Relaxed structures: VWGeSi3

In VWGeSi3, one W atom in 6 was replaced by Fe, Mo or Hf. All runs used one cell of 36 atoms, in which the atoms and the lattice relaxed.

VWGeSi3 (Amm2), relaxed in r2SCAN:
{"group": "Amm2", "cell": {"a": 4.522, "b": 4.537, "c": 7.883}, "sites": [["Ge", "2b", 0.5, 0, 0.8367], ["Si", "2a", 0, 0, 0.3334], ["Si", "2a", 0, 0, 0.663], ["Si", "2b", 0.5, 0, 0.1638], ["V", "2a", 0, 0, 0.003], ["W", "2b", 0.5, 0, 0.5001]]}

VWGeSi3 (Amm2), relaxed in r2SCAN+rVV10:
{"group": "Amm2", "cell": {"a": 4.513, "b": 4.528, "c": 7.871}, "sites": [["Ge", "2b", 0.5, 0, 0.8366], ["Si", "2a", 0, 0, 0.3333], ["Si", "2a", 0, 0, 0.6632], ["Si", "2b", 0.5, 0, 0.1638], ["V", "2a", 0, 0, 0.0029], ["W", "2b", 0.5, 0, 0.5001]]}

VWGeSi3 (Amm2), relaxed in HSE06:
{"group": "Amm2", "cell": {"a": 4.51, "b": 4.521, "c": 7.875}, "sites": [["Ge", "2b", 0.5, 0, 0.8367], ["Si", "2a", 0, 0, 0.334], ["Si", "2a", 0, 0, 0.6625], ["Si", "2b", 0.5, 0, 0.1634], ["V", "2a", 0, 0, 0.0032], ["W", "2b", 0.5, 0, 0.5001]]}

Fe substituting for W in VWGeSi3 (Amm2), 1 in 6, relaxed in r2SCAN:
{"group": "Imm2", "cell": {"a": 9.002, "b": 13.557, "c": 7.84}, "sites": [["Fe", "2b", 0, 0.5, 0.2494], ["Ge", "2a", 0, 0, 0.4136], ["Ge", "2b", 0, 0.5, 0.9166], ["Ge", "4d", 0, 0.1676, 0.9131], ["Ge", "4d", 0, 0.337, 0.4108], ["Si", "2a", 0, 0, 0.0865], ["Si", "2b", 0, 0.5, 0.5857], ["Si", "4c", 0.2463, 0.5, 0.0888], ["Si", "4c", 0.2478, 0.5, 0.4157], ["Si", "4d", 0, 0.1678, 0.5859], ["Si", "4d", 0, 0.3354, 0.087], ["Si", "8e", 0.2498, 0.3328, 0.5864], ["Si", "8e", 0.25, 0.1669, 0.4172], ["V", "4c", 0.2477, 0.5, 0.7468], ["V", "8e", 0.2482, 0.3345, 0.247], ["W", "2a", 0, 0, 0.75], ["W", "4d", 0, 0.1673, 0.25], ["W", "4d", 0, 0.3353, 0.7499]]}

Fe substituting for W in VWGeSi3 (Amm2), 1 in 6, relaxed in PBEsol:
{"group": "Imm2", "cell": {"a": 8.974, "b": 13.513, "c": 7.846}, "sites": [["Fe", "2a", 0, 0, 0.7507], ["Ge", "2a", 0, 0, 0.0838], ["Ge", "2b", 0, 0.5, 0.5864], ["Ge", "4d", 0, 0.1628, 0.5893], ["Ge", "4d", 0, 0.3324, 0.0868], ["Si", "2a", 0, 0, 0.4139], ["Si", "2b", 0, 0.5, 0.9135], ["Si", "4c", 0.2463, 0, 0.9115], ["Si", "4c", 0.2476, 0, 0.5841], ["Si", "4d", 0, 0.1645, 0.9128], ["Si", "4d", 0, 0.3322, 0.4141], ["Si", "8e", 0.2499, 0.1672, 0.4141], ["Si", "8e", 0.2499, 0.3331, 0.5824], ["V", "4c", 0.2477, 0, 0.2531], ["V", "8e", 0.2485, 0.1656, 0.7529], ["W", "2b", 0, 0.5, 0.25], ["W", "4d", 0, 0.1648, 0.2501], ["W", "4d", 0, 0.3325, 0.7499]]}

Fe substituting for W in VWGeSi3 (Amm2), 1 in 6, relaxed in r2SCAN+rVV10:
{"group": "Imm2", "cell": {"a": 8.984, "b": 13.528, "c": 7.829}, "sites": [["Fe", "2b", 0, 0.5, 0.2494], ["Ge", "2a", 0, 0, 0.4136], ["Ge", "2b", 0, 0.5, 0.9165], ["Ge", "4d", 0, 0.1676, 0.9131], ["Ge", "4d", 0, 0.337, 0.4108], ["Si", "2a", 0, 0, 0.0864], ["Si", "2b", 0, 0.5, 0.5856], ["Si", "4c", 0.2462, 0.5, 0.0886], ["Si", "4c", 0.2477, 0.5, 0.4158], ["Si", "4d", 0, 0.1678, 0.5859], ["Si", "4d", 0, 0.3355, 0.0871], ["Si", "8e", 0.2498, 0.3328, 0.5862], ["Si", "8e", 0.25, 0.1669, 0.4173], ["V", "4c", 0.2477, 0.5, 0.7469], ["V", "8e", 0.2482, 0.3345, 0.2471], ["W", "2a", 0, 0, 0.75], ["W", "4d", 0, 0.1674, 0.25], ["W", "4d", 0, 0.3353, 0.7499]]}

Fe substituting for W in VWGeSi3 (Amm2), 1 in 6, relaxed in HSE06:
{"group": "Imm2", "cell": {"a": 8.973, "b": 13.504, "c": 7.836}, "sites": [["Fe", "2b", 0, 0.5, 0.2487], ["Ge", "2a", 0, 0, 0.4134], ["Ge", "2b", 0, 0.5, 0.9165], ["Ge", "4d", 0, 0.1676, 0.913], ["Ge", "4d", 0, 0.3373, 0.4105], ["Si", "2a", 0, 0, 0.087], ["Si", "2b", 0, 0.5, 0.5866], ["Si", "4c", 0.2463, 0.5, 0.0895], ["Si", "4c", 0.2477, 0.5, 0.4149], ["Si", "4d", 0, 0.1677, 0.5864], ["Si", "4d", 0, 0.3356, 0.0876], ["Si", "8e", 0.2499, 0.1671, 0.4161], ["Si", "8e", 0.2499, 0.3325, 0.5872], ["V", "4c", 0.2475, 0.5, 0.7467], ["V", "8e", 0.2477, 0.335, 0.2468], ["W", "2a", 0, 0, 0.75], ["W", "4d", 0, 0.1674, 0.25], ["W", "4d", 0, 0.3354, 0.7498]]}

Mo substituting for W in VWGeSi3 (Amm2), 1 in 6, relaxed in r2SCAN:
{"group": "Imm2", "cell": {"a": 9.042, "b": 13.608, "c": 7.884}, "sites": [["Ge", "2a", 0, 0, 0.4135], ["Ge", "2b", 0, 0.5, 0.9139], ["Ge", "4d", 0, 0.1667, 0.9133], ["Ge", "4d", 0, 0.3338, 0.4129], ["Mo", "2b", 0, 0.5, 0.2498], ["Si", "2a", 0, 0, 0.0861], ["Si", "2b", 0, 0.5, 0.5863], ["Si", "4c", 0.2496, 0.5, 0.0873], ["Si", "4c", 0.2497, 0.5, 0.4164], ["Si", "4d", 0, 0.1668, 0.5861], ["Si", "4d", 0, 0.3336, 0.0863], ["Si", "8e", 0.2499, 0.3333, 0.5869], ["Si", "8e", 0.25, 0.3333, 0.9167], ["V", "4c", 0.2499, 0.5, 0.7469], ["V", "8e", 0.2498, 0.1668, 0.747], ["W", "2a", 0, 0, 0.7499], ["W", "4d", 0, 0.1666, 0.2499], ["W", "4d", 0, 0.3335, 0.7499]]}

Mo substituting for W in VWGeSi3 (Amm2), 1 in 6, relaxed in PBEsol:
{"group": "Imm2", "cell": {"a": 9.009, "b": 13.561, "c": 7.889}, "sites": [["Ge", "2a", 0, 0, 0.086], ["Ge", "2b", 0, 0.5, 0.5865], ["Ge", "4d", 0, 0.1661, 0.5871], ["Ge", "4d", 0, 0.3332, 0.0867], ["Mo", "2a", 0, 0, 0.7502], ["Si", "2a", 0, 0, 0.4137], ["Si", "2b", 0, 0.5, 0.9139], ["Si", "4c", 0.2495, 0, 0.913], ["Si", "4c", 0.2496, 0, 0.5834], ["Si", "4d", 0, 0.1664, 0.9136], ["Si", "4d", 0, 0.3331, 0.4138], ["Si", "8e", 0.2499, 0.1667, 0.4134], ["Si", "8e", 0.25, 0.1666, 0.0831], ["V", "4c", 0.2499, 0, 0.253], ["V", "8e", 0.2498, 0.3332, 0.253], ["W", "2b", 0, 0.5, 0.2501], ["W", "4d", 0, 0.1665, 0.2501], ["W", "4d", 0, 0.3334, 0.7501]]}

Mo substituting for W in VWGeSi3 (Amm2), 1 in 6, relaxed in r2SCAN+rVV10:
{"group": "Imm2", "cell": {"a": 9.023, "b": 13.579, "c": 7.872}, "sites": [["Ge", "2a", 0, 0, 0.0861], ["Ge", "2b", 0, 0.5, 0.5865], ["Ge", "4d", 0, 0.1662, 0.587], ["Ge", "4d", 0, 0.3333, 0.0866], ["Mo", "2a", 0, 0, 0.7502], ["Si", "2a", 0, 0, 0.4137], ["Si", "2b", 0, 0.5, 0.9139], ["Si", "4c", 0.2496, 0, 0.9129], ["Si", "4c", 0.2497, 0, 0.5835], ["Si", "4d", 0, 0.1664, 0.9137], ["Si", "4d", 0, 0.3332, 0.4139], ["Si", "8e", 0.2499, 0.1667, 0.4133], ["Si", "8e", 0.25, 0.1666, 0.0832], ["V", "4c", 0.2499, 0, 0.253], ["V", "8e", 0.2498, 0.3332, 0.253], ["W", "2b", 0, 0.5, 0.2501], ["W", "4d", 0, 0.1666, 0.2501], ["W", "4d", 0, 0.3334, 0.7501]]}

Mo substituting for W in VWGeSi3 (Amm2), 1 in 6, relaxed in HSE06:
{"group": "Imm2", "cell": {"a": 9.017, "b": 13.557, "c": 7.874}, "sites": [["Ge", "2a", 0, 0, 0.4135], ["Ge", "2b", 0, 0.5, 0.914], ["Ge", "4d", 0, 0.1668, 0.9133], ["Ge", "4d", 0, 0.334, 0.4128], ["Mo", "2b", 0, 0.5, 0.2498], ["Si", "2a", 0, 0, 0.0865], ["Si", "2b", 0, 0.5, 0.5866], ["Si", "4c", 0.2494, 0.5, 0.0879], ["Si", "4c", 0.2495, 0.5, 0.4156], ["Si", "4d", 0, 0.1669, 0.5865], ["Si", "4d", 0, 0.3338, 0.0869], ["Si", "8e", 0.2499, 0.3333, 0.5873], ["Si", "8e", 0.2499, 0.3333, 0.9161], ["V", "4c", 0.2499, 0.5, 0.7468], ["V", "8e", 0.2498, 0.1668, 0.7468], ["W", "2a", 0, 0, 0.7499], ["W", "4d", 0, 0.1666, 0.2499], ["W", "4d", 0, 0.3336, 0.7498]]}

Hf substituting for W in VWGeSi3 (Amm2), 1 in 6, relaxed in r2SCAN:
{"group": "Imm2", "cell": {"a": 9.087, "b": 13.662, "c": 7.944}, "sites": [["Ge", "2a", 0, 0, 0.4132], ["Ge", "2b", 0, 0.5, 0.9109], ["Ge", "4d", 0, 0.1655, 0.9136], ["Ge", "4d", 0, 0.3305, 0.4147], ["Hf", "2b", 0, 0.5, 0.2498], ["Si", "2a", 0, 0, 0.0866], ["Si", "2b", 0, 0.5, 0.5909], ["Si", "4c", 0.2444, 0, 0.5838], ["Si", "4c", 0.2447, 0, 0.9199], ["Si", "4d", 0, 0.166, 0.5854], ["Si", "4d", 0, 0.3289, 0.0839], ["Si", "8e", 0.2497, 0.1667, 0.4158], ["Si", "8e", 0.2497, 0.1668, 0.0878], ["V", "4c", 0.2494, 0, 0.2473], ["V", "8e", 0.2484, 0.3345, 0.2469], ["W", "2a", 0, 0, 0.7496], ["W", "4d", 0, 0.1656, 0.2498], ["W", "4d", 0, 0.3311, 0.7499]]}

Hf substituting for W in VWGeSi3 (Amm2), 1 in 6, relaxed in PBEsol:
{"group": "Imm2", "cell": {"a": 9.051, "b": 13.61, "c": 7.947}, "sites": [["Ge", "2a", 0, 0, 0.4132], ["Ge", "2b", 0, 0.5, 0.9113], ["Ge", "4d", 0, 0.1656, 0.9136], ["Ge", "4d", 0, 0.3309, 0.4148], ["Hf", "2b", 0, 0.5, 0.2498], ["Si", "2a", 0, 0, 0.0867], ["Si", "2b", 0, 0.5, 0.5904], ["Si", "4c", 0.245, 0, 0.5836], ["Si", "4c", 0.2453, 0, 0.9201], ["Si", "4d", 0, 0.1661, 0.5854], ["Si", "4d", 0, 0.3294, 0.084], ["Si", "8e", 0.2497, 0.1667, 0.4161], ["Si", "8e", 0.2498, 0.1668, 0.0874], ["V", "4c", 0.2493, 0, 0.2474], ["V", "8e", 0.2486, 0.3344, 0.247], ["W", "2a", 0, 0, 0.7496], ["W", "4d", 0, 0.1657, 0.2498], ["W", "4d", 0, 0.3312, 0.7499]]}

Hf substituting for W in VWGeSi3 (Amm2), 1 in 6, relaxed in r2SCAN+rVV10:
{"group": "Imm2", "cell": {"a": 9.067, "b": 13.632, "c": 7.931}, "sites": [["Ge", "2a", 0, 0, 0.4133], ["Ge", "2b", 0, 0.5, 0.911], ["Ge", "4d", 0, 0.1655, 0.9136], ["Ge", "4d", 0, 0.3305, 0.4148], ["Hf", "2b", 0, 0.5, 0.2498], ["Si", "2a", 0, 0, 0.0865], ["Si", "2b", 0, 0.5, 0.5907], ["Si", "4c", 0.2446, 0, 0.5837], ["Si", "4c", 0.2449, 0, 0.92], ["Si", "4d", 0, 0.166, 0.5854], ["Si", "4d", 0, 0.329, 0.0839], ["Si", "8e", 0.2497, 0.1667, 0.4159], ["Si", "8e", 0.2497, 0.1668, 0.0876], ["V", "4c", 0.2494, 0, 0.2474], ["V", "8e", 0.2484, 0.3345, 0.247], ["W", "2a", 0, 0, 0.7496], ["W", "4d", 0, 0.1656, 0.2498], ["W", "4d", 0, 0.3311, 0.7499]]}

Hf substituting for W in VWGeSi3 (Amm2), 1 in 6, relaxed in HSE06:
{"group": "Imm2", "cell": {"a": 9.06, "b": 13.622, "c": 7.937}, "sites": [["Ge", "2a", 0, 0, 0.0902], ["Ge", "2b", 0, 0.5, 0.5872], ["Ge", "4d", 0, 0.1702, 0.5853], ["Ge", "4d", 0, 0.3347, 0.0865], ["Hf", "2a", 0, 0, 0.7502], ["Si", "2a", 0, 0, 0.4079], ["Si", "2b", 0, 0.5, 0.9125], ["Si", "4c", 0.2437, 0.5, 0.4162], ["Si", "4c", 0.2438, 0.5, 0.0803], ["Si", "4d", 0, 0.1717, 0.9154], ["Si", "4d", 0, 0.3342, 0.4141], ["Si", "8e", 0.2497, 0.3333, 0.9117], ["Si", "8e", 0.2497, 0.3334, 0.5848], ["V", "4c", 0.2496, 0.5, 0.7529], ["V", "8e", 0.2473, 0.1648, 0.7533], ["W", "2b", 0, 0.5, 0.2506], ["W", "4d", 0, 0.1694, 0.2502], ["W", "4d", 0, 0.3345, 0.7503]]}
